Mg6CdZnS8 (Cmmm)

This crystal was modelled from Mg6CdZnO8 (Cmmm; itself made from Mg3ZnO4 by substitution) by replacing O by S.

How was it computed?
The geometry is from LDA (VASP, 520 eV cutoff) under symmetry constraints. Single-point runs followed with the hybrid HSE06@PBE (GPAW). Values from the machine-learned potential MACE-MPA-0 follow a separate relaxation.

Computing times, on virtual CPUs of a shared server
Method | k-points | One run
LDA (VASP) | 4×4×7 | not given
r2SCAN (VASP) | 4×4×7 | not given
HSE06@PBE (GPAW) | 2×2×4 | 11 min on 6 CPUs
MACE-MPA-0 | n/a | under 1 s on 1 CPU
One run is the wall time to compute the 16-atom cell from scratch, at fixed geometry with those k-points, plus any analysis of its bands, orbitals and charges, which differs between methods.

The formation energy's elemental references include the S8 molecule.

Where are the atoms?
The crystal is orthorhombic (Cmmm). Its primitive cell in POSCAR format:
Mg6CdZnS8
1.0
3.6395 -10.3175 0
3.6395 10.3175 0
0 0 3.6289
S Mg Zn Cd
8 6 1 1
Direct
0.1246 0.8754 0
0.2321 0.2321 0.5
0.3733 0.6267 0
0.5 0 0.5
0.6267 0.3733 0
0.7679 0.7679 0.5
0.8754 0.1246 0
0 0.5 0.5
0.627 0.8773 0.5
0.2487 0.7513 0
0.373 0.1227 0.5
0.1227 0.373 0.5
0.7513 0.2487 0
0.8773 0.627 0.5
0 0 0
0.5 0.5 0

Mg has 6 S at 2.56 to 2.58 Å; Zn has 6 S at 2.48 to 2.57 Å; Cd has 6 S at 2.61 to 2.66 Å.

What does the calculation predict?
Property | Method and value
Band gap (eV) | LDA gives 0.84, HSE06@PBE gives 1.99
Formation energy (eV/atom) | LDA gives −1.348, MACE-MPA-0 gives −1.191
Volume per atom (Å³) | LDA gives 17.03, MACE-MPA-0 gives 18.02
Bulk modulus (GPa) | MACE-MPA-0 gives 71
Harmonic-mean electron mass (m_e) | LDA gives 0.305
Harmonic-mean hole mass (m_e) | LDA gives 0.45

In LDA the gap is direct; the valence edge is mainly S p.

What is known of its stability?
At 0 K, LDA finds no imaginary vibration at the zone centre.